Gd2Re3Ge2Si2 (P21/c)

The starting structure is that of Dy2Mo3Si4 (P21/c), with Dy replaced by Gd, Mo replaced by Re, and the Si on one of its sites replaced by Ge.

VASP relaxed the atoms and the lattice in PBE+U, with PBE PAW potentials (Si, Ge_d, Gd, Re), a 520 eV cutoff, Gaussian smearing of 0.1 eV, U = 6 eV on Gd f and 4×4×4 k-points along the computed cell's own vectors. The spins are collinear and spin–orbit coupling is left out, so no moment has an orbital part. An atom's moment is the part within a sphere round it, so the atoms' moments needn't add up to the cell's. In a test, a search of spin orders like the one below ended with antiparallel spins for three in four known antiferromagnets, and with parallel ones for seven in eight ferromagnets.

Computing times, on virtual CPUs of a shared server
Method | k-points | Work | Runs | Total CPU time
PBE+U (VASP) | 4×4×4 | 1 cell of 18 atoms, relaxed | 5 | 23 h
A total includes any relaxation, mostly from another method's geometry, and further runs for band edges, spin states, other properties or references, whose cells and meshes can differ.

The PBE+U formation energy is against the pure elements, each relaxed by the same method, and has no fitted corrections. In a test on known compounds, such values lay typically 0.05 eV per atom from measured enthalpies, and over 0.18 in one case of ten. It doesn't show whether the crystal is stable against other compounds.

The crystal is monoclinic (P21/c). Its 18-atom cell in extended XYZ format, in Å:
18
Lattice="6.8466 0 -0.1979 0 6.8183 0 -2.3557 0 6.6885" pbc="T T T"
Si 3.006 0.995 0.751
Si 2.662 4.405 2.395
Si 1.485 5.823 5.74
Si 1.828 2.414 4.095
Ge 5.842 3.804 0.727
Ge -0.173 0.395 2.42
Ge -1.351 3.014 5.764
Ge 4.664 6.423 4.071
Gd 4.466 2.244 2.813
Gd 1.203 5.653 0.334
Gd 0.025 4.575 3.678
Gd 3.288 1.165 6.157
Re 3.423 3.409 -0.099
Re 2.245 0 3.245
Re 4.502 5.858 1.46
Re 1.167 2.449 1.687
Re -0.011 0.96 5.031
Re 3.324 4.369 4.804

Spin moments in μB, in the same order of atoms:
PBE+U: 0.00 0.00 0.00 0.00 −0.01 −0.01 −0.01 −0.01 6.90 6.90 6.90 6.90 −0.14 −0.14 −0.08 −0.08 −0.08 −0.08

Net spin moment of the 18-atom cell: PBE+U gives 28.03 μB
Formation energy: PBE+U gives −0.409 eV/atom
Volume: PBE+U gives 17.17 Å³ per atom

In PBE+U the state given has parallel spins, and no gap or one of under 0.1 eV. Its spins started with sizes of 7 μB on Gd. The crystal was first relaxed from a start with parallel spins, and two other patterns of signs were then tried at that geometry. The first state is the one given. The nearest other had antiparallel spins that cancel, and lay within 1 meV per atom of Gd of it, above or below. So small a difference leaves the true order open. The relaxation kept the symmetry of the atoms and their starting spins. Any distortions of under 0.02 Å were then averaged out.